Relaxed structures: Na2S

Biaxial strain was applied to Na2S in the (110) plane. Positive strain is tensile. The atoms and the rest of the lattice relaxed, so that the only stress is the imposed one.

Na2S (Fm-3m), relaxed in PW91 (VASP):
{"group": "Fm-3m", "cell": {"a": 6.559}, "sites": [["Na", "8c", 0.25, 0.25, 0.25], ["S", "4a", 0, 0, 0]]}

Na2S (Fm-3m), -3% biaxial strain in the (110) plane, relaxed in PBEsol (Quantum ESPRESSO):
{"group": "Immm", "cell": {"a": 4.456, "b": 4.688, "c": 6.302}, "sites": [["Na", "4j", 0, 0.5, 0.2454], ["S", "2a", 0, 0, 0]]}

Na2S (Fm-3m), -3% biaxial strain in the (110) plane, relaxed in PW91 (VASP):
{"group": "Immm", "cell": {"a": 4.499, "b": 4.728, "c": 6.363}, "sites": [["Na", "4j", 0, 0.5, 0.246], ["S", "2a", 0, 0, 0]]}

Na2S (Fm-3m), -3% biaxial strain in the (110) plane, relaxed in LDA (CP2K):
{"group": "Immm", "cell": {"a": 4.388, "b": 4.617, "c": 6.206}, "sites": [["Na", "4j", 0, 0.5, 0.245], ["S", "2a", 0, 0, 0]]}

Na2S (Fm-3m), -1.5% biaxial strain in the (110) plane, relaxed in PBEsol (Quantum ESPRESSO):
{"group": "Immm", "cell": {"a": 4.525, "b": 4.64, "c": 6.399}, "sites": [["Na", "4j", 0, 0.5, 0.2478], ["S", "2a", 0, 0, 0]]}

Na2S (Fm-3m), -1.5% biaxial strain in the (110) plane, relaxed in PW91 (VASP):
{"group": "Immm", "cell": {"a": 4.569, "b": 4.683, "c": 6.461}, "sites": [["Na", "4j", 0, 0.5, 0.248], ["S", "2a", 0, 0, 0]]}

Na2S (Fm-3m), -1.5% biaxial strain in the (110) plane, relaxed in LDA (CP2K):
{"group": "Immm", "cell": {"a": 4.456, "b": 4.565, "c": 6.302}, "sites": [["Na", "4j", 0, 0.5, 0.2488], ["S", "2a", 0, 0, 0]]}

Na2S (Fm-3m), +1.5% biaxial strain in the (110) plane, relaxed in PBEsol (Quantum ESPRESSO):
{"group": "Immm", "cell": {"a": 4.55, "b": 4.663, "c": 6.594}, "sites": [["Na", "4j", 0, 0.5, 0.2482], ["S", "2a", 0, 0, 0]]}

Na2S (Fm-3m), +1.5% biaxial strain in the (110) plane, relaxed in PW91 (VASP):
{"group": "Immm", "cell": {"a": 4.595, "b": 4.708, "c": 6.658}, "sites": [["Na", "4j", 0, 0.5, 0.2485], ["S", "2a", 0, 0, 0]]}

Na2S (Fm-3m), +1.5% biaxial strain in the (110) plane, relaxed in LDA (CP2K):
{"group": "Immm", "cell": {"a": 4.484, "b": 4.592, "c": 6.494}, "sites": [["Na", "4j", 0, 0.5, 0.2491], ["S", "2a", 0, 0, 0]]}

Na2S (Fm-3m), +3% biaxial strain in the (110) plane, relaxed in PBEsol (Quantum ESPRESSO):
{"group": "Immm", "cell": {"a": 4.507, "b": 4.732, "c": 6.692}, "sites": [["Na", "4j", 0, 0.5, 0.2468], ["S", "2a", 0, 0, 0]]}

Na2S (Fm-3m), +3% biaxial strain in the (110) plane, relaxed in PW91 (VASP):
{"group": "Immm", "cell": {"a": 4.554, "b": 4.777, "c": 6.756}, "sites": [["Na", "4j", 0, 0.5, 0.2474], ["S", "2a", 0, 0, 0]]}

Na2S (Fm-3m), +3% biaxial strain in the (110) plane, relaxed in LDA (CP2K):
{"group": "Immm", "cell": {"a": 4.441, "b": 4.66, "c": 6.59}, "sites": [["Na", "4j", 0, 0.5, 0.2473], ["S", "2a", 0, 0, 0]]}

Na2S (Fm-3m), +3% biaxial strain in the (110) plane, other dimensions held, relaxed in PBEsol (Quantum ESPRESSO):
{"group": "Immm", "cell": {"a": 4.594, "b": 4.732, "c": 6.692}, "sites": [["Na", "4j", 0, 0.5, 0.2484], ["S", "2a", 0, 0, 0]]}

Na2S (Fm-3m), +3% biaxial strain in the (110) plane, other dimensions held, relaxed in PW91 (VASP):
{"group": "Immm", "cell": {"a": 4.638, "b": 4.777, "c": 6.756}, "sites": [["Na", "4j", 0, 0.5, 0.2487], ["S", "2a", 0, 0, 0]]}

Na2S (Fm-3m), +3% biaxial strain in the (110) plane, other dimensions held, relaxed in LDA (CP2K):
{"group": "Immm", "cell": {"a": 4.524, "b": 4.66, "c": 6.59}, "sites": [["Na", "4j", 0, 0.5, 0.2491], ["S", "2a", 0, 0, 0]]}
